Relaxed structures: As2SeS2

Biaxial strain was applied to a sheet of As2SeS2 in its plane. Positive strain is tensile. Only the atoms relaxed in the strained cells.

A sheet of As2SeS2, relaxed in PBE (VASP):
10
Lattice="4.6681 0.0507 0 0.0374 11.4737 0 0 0 15.7371" pbc="T T F"
Se 2.295 7.628 6.387
S 2.296 1.102 6.631
As 0.657 5.955 7.107
As 0.714 2.665 7.195
S 4.351 10.117 7.65
S 1.998 4.355 8.087
As 3.067 8.427 8.542
As 2.973 0.244 8.63
S 4.649 6.864 9.106
Se 4.61 1.917 9.35

A sheet of As2SeS2, -2% biaxial strain in its plane, relaxed in PBE (VASP):
10
Lattice="4.5754 0.0499 0 0.0371 11.2437 0 0 0 15.7371" pbc="T T F"
Se 2.239 7.587 6.398
S 2.239 0.975 6.657
As 0.625 5.859 7.018
As 0.679 2.583 7.123
S 4.328 9.914 7.814
S 2.022 4.267 7.923
As 2.985 8.23 8.614
As 2.894 0.262 8.719
S 4.546 6.622 9.08
Se 4.508 1.99 9.339

A sheet of As2SeS2, -1% biaxial strain in its plane, relaxed in PBE (VASP):
10
Lattice="4.6221 0.0504 0 0.0375 11.3584 0 0 0 15.7371" pbc="T T F"
Se 2.267 7.588 6.382
S 2.267 1.056 6.635
As 0.643 5.896 7.084
As 0.698 2.636 7.18
S 4.339 10.017 7.688
S 2.009 4.312 8.049
As 3.027 8.34 8.557
As 2.935 0.242 8.653
S 4.596 6.76 9.102
Se 4.559 1.934 9.356

A sheet of As2SeS2, +1% biaxial strain in its plane, relaxed in PBE (VASP):
10
Lattice="4.7154 0.0514 0 0.0382 11.5879 0 0 0 15.7371" pbc="T T F"
Se 2.326 7.663 6.392
S 2.328 1.152 6.627
As 0.672 6.013 7.135
As 0.731 2.696 7.214
S 4.361 10.218 7.602
S 1.985 4.398 8.135
As 3.108 8.516 8.523
As 3.011 0.244 8.602
S 4.705 6.972 9.11
Se 4.665 1.895 9.346

A sheet of As2SeS2, +2% biaxial strain in its plane, relaxed in PBE (VASP):
10
Lattice="4.7621 0.0519 0 0.0386 11.7026 0 0 0 15.7371" pbc="T T F"
Se 2.358 7.698 6.396
S 2.361 1.203 6.625
As 0.747 2.725 7.233
As 0.687 6.071 7.16
S 4.369 10.319 7.557
S 1.969 4.441 8.18
As 3.148 8.603 8.504
As 3.049 0.246 8.577
S 4.761 7.08 9.112
Se 4.72 1.873 9.342
